Crystal record: Ta3IrNi2 (Pmma)

The starting structure is that of TaIr (Pmma), with the Ir on one of its sites replaced by Ni.

VASP relaxed the atoms and the lattice in PBE, with PBE PAW potentials (Ni_pv, Ta_pv, Ir), a 520 eV cutoff, Gaussian smearing of 0.1 eV and 2×9×6 k-points along the computed cell's own vectors. The spins are collinear and spin–orbit coupling is left out, so no moment has an orbital part. An atom's moment is the part within a sphere round it, so the atoms' moments needn't add up to the cell's.

Computing times, on virtual CPUs of a shared server
Method | k-points | Work | Runs | Total CPU time
PBE (VASP) | 2×9×6 | 1 cell of 12 atoms, relaxed | 7 | 7.1 h
A total includes any relaxation, mostly from another method's geometry, and further runs for band edges, spin states, other properties or references, whose cells and meshes can differ.

The PBE formation energy is against the pure elements, each relaxed by the same method, and has no fitted corrections. In a test on known compounds, such values lay typically 0.05 eV per atom from measured enthalpies, and over 0.18 in one case of ten. It doesn't show whether the crystal is stable against other compounds.

The crystal is orthorhombic (Pmma). Its 12-atom cell in JSON:
{"lattice_angstrom": [[13.3705, 0.0, 0.0], [0.0, 2.838, 0.0], [0.0, 0.0, 4.7574]], "species": ["Ni", "Ni", "Ni", "Ni", "Ta", "Ta", "Ta", "Ta", "Ta", "Ta", "Ir", "Ir"], "fractional": [[0.9193, 0.5, 0.8302], [0.5807, 0.5, 0.8302], [0.0807, 0.5, 0.1698], [0.4193, 0.5, 0.1698], [0.75, 0.0, 0.9585], [0.9194, 0.0, 0.3197], [0.4194, 0.0, 0.6803], [0.0806, 0.0, 0.6803], [0.25, 0.0, 0.0415], [0.5806, 0.0, 0.3197], [0.75, 0.5, 0.4754], [0.25, 0.5, 0.5246]]}

Spin moments in μB, in the same order of atoms:
PBE: 0.00 0.00 0.00 0.00 0.00 0.00 0.00 0.00 0.00 0.00 0.00 0.00

Property | Method and value
Net spin moment of the 12-atom cell | PBE gives 0.00 μB
Formation energy | PBE gives −0.313 eV/atom
Volume | PBE gives 15.04 Å³ per atom

In PBE the state given has no atom with a moment of 0.1 μB or more, and no gap or one of under 0.1 eV. Its spins started with sizes of 1.5 μB on Ni. The crystal was first relaxed from a start with parallel spins, and two other patterns of signs were then tried at that geometry. Both ended with much the same moments as the first. An order that wasn't tried may lie lower. The relaxation kept the symmetry of the atoms and their starting spins. Any distortions of under 0.02 Å were then averaged out.